Relaxed structures: La7RuPt4

One point defect at a time was put into La7RuPt4: La vacancy (site 1 of 7); Pt-on-La antisite (site 6 of 7). The perfect cell has 36 atoms. Its lattice was held, and the atoms relaxed.

La7RuPt4 (Cm), relaxed in r2SCAN+D3(BJ):
{"group": "Cm", "cell": {"a": 13.804, "b": 4.119, "c": 12.512, "beta": 105.75}, "sites": [["La", "2a", 0.0222, 0.5, 0.2766], ["La", "2a", 0.1169, 0.5, 0.5905], ["La", "2a", 0.2359, 0, 0.8644], ["La", "2a", 0.2678, 0.5, 0.1324], ["La", "2a", 0.3098, 0, 0.4216], ["La", "2a", 0.4289, 0.5, 0.6934], ["La", "2a", 0.4989, 0.5, 0.9991], ["Pt", "2a", 0.0747, 0.5, 0.8278], ["Pt", "2a", 0.1498, 0, 0.2145], ["Pt", "2a", 0.2726, 0, 0.6411], ["Pt", "2a", 0.4665, 0.5, 0.4581], ["Ru", "2a", 0.3745, 0, 0.0612]]}

A neutral La vacancy (site 1 of 7) in La7RuPt4 (Cm), 36-atom cell, relaxed in r2SCAN:
35
Lattice="6.9418 -6.2146 -0.0227 6.9418 6.2146 -0.0227 -3.3995 0 12.1504" pbc="T T T"
La 6.877 -2.216 -0.016
La 6.877 2.216 -0.016
Ru 5.249 -4.659 0.483
Ru 5.249 4.659 0.483
Ru 4.831 0 0.837
La 3.062 -1.923 1.3
La 3.062 1.923 1.3
Pt 0.631 0 1.627
La 10.354 0 1.837
Pt 8.366 -2.152 2.572
Pt 8.366 2.152 2.572
La 6.363 -4.181 3.234
La 6.363 4.181 3.234
La 6.445 0 3.298
Pt 11.857 0 4.816
La 2.89 0 4.855
La 9.777 -2.016 5.252
La 9.777 2.016 5.252
Pt 4.873 -2.079 5.624
Pt 4.873 2.079 5.624
La 6.583 -4.008 7.228
La 6.481 0 7.191
La 6.583 4.008 7.228
Pt 1.536 0 7.498
Pt 8.631 -1.836 7.925
Pt 8.631 1.836 7.925
La 3.506 -2.094 8.361
La 3.506 2.094 8.361
Pt 4.942 0 9.939
Pt 5.427 -3.998 10.135
Pt 5.427 3.998 10.135
La 0.495 0 10.298
La 10.55 0 10.379
La 7.33 -1.899 10.61
La 7.33 1.899 10.61

A neutral La vacancy (site 1 of 7) in La7RuPt4 (Cm), 36-atom cell, relaxed in PBEsol:
35
Lattice="6.8428 -6.1289 0.0059 6.8428 6.1289 0.0059 -3.3016 0 11.9517" pbc="T T T"
Ru 5.248 -4.599 0.563
Ru 5.248 4.599 0.563
Ru 4.833 0 0.819
La 3.053 -1.936 1.292
La 3.053 1.936 1.292
Pt 0.748 0 1.681
La 10.249 0 1.863
Pt 8.259 -2.093 2.558
Pt 8.259 2.093 2.558
La 6.263 -4.097 3.217
La 6.263 4.097 3.217
La 6.324 0 3.292
La 2.785 0 4.733
Pt 11.711 0 4.82
La 9.606 -1.965 5.199
La 9.606 1.965 5.199
Pt 4.786 -2.059 5.517
Pt 4.786 2.059 5.517
La 6.491 -3.942 7.145
La 6.34 0 7.076
La 6.491 3.942 7.145
Pt 1.528 0 7.375
Pt 8.547 -1.698 7.845
Pt 8.547 1.698 7.845
La 3.451 -2.097 8.228
La 3.451 2.097 8.228
Pt 4.885 0 9.788
Pt 5.407 -3.925 10.016
Pt 5.407 3.925 10.016
La 0.579 0 10.147
La 7.263 -1.846 10.431
La 10.458 0 10.403
La 7.263 1.846 10.431
La 3.517 -2.158 11.94
La 3.517 2.158 11.94

A neutral La vacancy (site 1 of 7) in La7RuPt4 (Cm), 36-atom cell, relaxed in r2SCAN+D3(BJ):
35
Lattice="6.9019 -6.178 -0.016 6.9019 6.178 -0.016 -3.3684 0 12.0496" pbc="T T T"
Ru 5.238 -4.629 0.504
Ru 5.238 4.629 0.504
Ru 4.829 0 0.837
La 3.067 -1.929 1.295
La 3.067 1.929 1.295
Pt 0.684 0 1.666
La 10.313 0 1.836
Pt 8.33 -2.131 2.561
Pt 8.33 2.131 2.561
La 6.322 -4.142 3.229
La 6.322 4.142 3.229
La 6.4 0 3.295
La 2.833 0 4.757
Pt 11.823 0 4.84
La 9.704 -1.984 5.226
La 9.704 1.984 5.226
Pt 4.832 -2.07 5.549
Pt 4.832 2.07 5.549
La 6.41 0 7.121
La 6.535 -3.977 7.168
La 6.535 3.977 7.168
Pt 1.517 0 7.407
Pt 8.603 -1.751 7.884
Pt 8.603 1.751 7.884
La 3.47 -2.093 8.285
La 3.47 2.093 8.285
Pt 4.896 0 9.874
Pt 5.408 -3.966 10.056
Pt 5.408 3.966 10.056
La 0.52 0 10.207
La 10.506 0 10.319
La 7.299 -1.875 10.525
La 7.299 1.875 10.525
La 3.486 -2.188 12.029
La 3.486 2.188 12.029

A neutral Pt-on-La antisite (site 6 of 7) in La7RuPt4 (Cm), 36-atom cell, relaxed in r2SCAN:
36
Lattice="6.9418 -6.2146 -0.0227 6.9418 6.2146 -0.0227 -3.3995 0 12.1504" pbc="T T T"
La -0.052 0 0.244
Ru 4.968 0 0.534
Ru 4.941 -4.107 0.794
Ru 4.941 4.107 0.794
La 10.216 0 1.743
La 3.262 -1.949 1.852
La 3.262 1.949 1.852
Pt 8.284 -2.081 2.587
Pt 8.284 2.081 2.587
Pt 1.368 0 3.014
La 6.257 0 3.337
La 6.353 -4.137 3.443
La 6.353 4.137 3.443
Pt 3.561 0 4.611
La 9.772 -2.102 5.173
La 9.772 2.102 5.173
Pt 4.965 -2.156 5.506
Pt 4.965 2.156 5.506
Pt 11.751 0 5.559
Pt 1.746 0 6.736
La 6.552 -4.174 7.216
La 6.622 0 7.18
La 6.552 4.174 7.216
Pt 8.543 -2.123 7.889
Pt 8.543 2.123 7.889
La 3.519 -1.906 8.136
La 3.519 1.906 8.136
La 10.482 0 8.499
Pt 5.07 0 9.867
Pt 5.117 -4.127 9.982
Pt 5.117 4.127 9.982
La 0.327 0 10.482
La 7.199 -2.108 10.602
La 7.199 2.108 10.602
La 3.49 -2.12 12.053
La 3.49 2.12 12.053

A neutral Pt-on-La antisite (site 6 of 7) in La7RuPt4 (Cm), 36-atom cell, relaxed in PBEsol:
36
Lattice="6.8428 -6.1289 0.0059 6.8428 6.1289 0.0059 -3.3016 0 11.9517" pbc="T T T"
La 0.005 0 0.213
Ru 4.937 0 0.58
Ru 4.906 -4.058 0.819
Ru 4.906 4.058 0.819
La 3.238 -1.919 1.824
La 10.096 0 1.762
La 3.238 1.919 1.824
Pt 8.178 -2.057 2.558
Pt 8.178 2.057 2.558
Pt 1.355 0 2.968
La 6.177 0 3.315
La 6.256 -4.083 3.426
La 6.256 4.083 3.426
Pt 3.493 0 4.582
La 9.608 -2.102 5.114
La 9.608 2.102 5.114
Pt 4.924 -2.123 5.453
Pt 11.578 0 5.512
Pt 4.924 2.123 5.453
Pt 1.752 0 6.719
La 6.463 -4.129 7.128
La 6.519 0 7.076
La 6.463 4.129 7.128
Pt 8.427 -2.092 7.788
Pt 8.427 2.092 7.788
La 3.505 -1.898 8.062
La 3.505 1.898 8.062
La 10.344 0 8.395
Pt 5.042 0 9.773
Pt 5.083 -4.081 9.867
Pt 5.083 4.081 9.867
La 0.415 0 10.242
La 7.157 -2.073 10.458
La 7.157 2.073 10.458
La 3.513 -2.076 11.875
La 3.513 2.076 11.875

A neutral Pt-on-La antisite (site 6 of 7) in La7RuPt4 (Cm), 36-atom cell, relaxed in r2SCAN+D3(BJ):
36
Lattice="6.9019 -6.178 -0.016 6.9019 6.178 -0.016 -3.3684 0 12.0496" pbc="T T T"
La -0.014 0 0.225
Ru 4.957 0 0.532
Ru 4.916 -4.088 0.78
Ru 4.916 4.088 0.78
La 3.248 -1.934 1.824
La 10.164 0 1.754
La 3.248 1.934 1.824
Pt 8.238 -2.075 2.561
Pt 8.238 2.075 2.561
Pt 1.366 0 3.004
La 6.232 0 3.313
La 6.315 -4.118 3.44
La 6.315 4.118 3.44
Pt 3.542 0 4.598
La 9.696 -2.101 5.134
La 9.696 2.101 5.134
Pt 4.954 -2.145 5.46
Pt 11.67 0 5.494
Pt 4.954 2.145 5.46
Pt 1.711 0 6.676
La 6.59 0 7.123
La 6.509 -4.151 7.175
La 6.509 4.151 7.175
Pt 8.497 -2.116 7.845
Pt 8.497 2.116 7.845
La 3.505 -1.89 8.07
La 3.505 1.89 8.07
La 10.421 0 8.441
Pt 5.034 0 9.814
Pt 5.088 -4.112 9.946
Pt 5.088 4.112 9.946
La 0.366 0 10.362
La 7.178 -2.093 10.544
La 7.178 2.093 10.544
La 3.497 -2.102 11.934
La 3.497 2.102 11.934
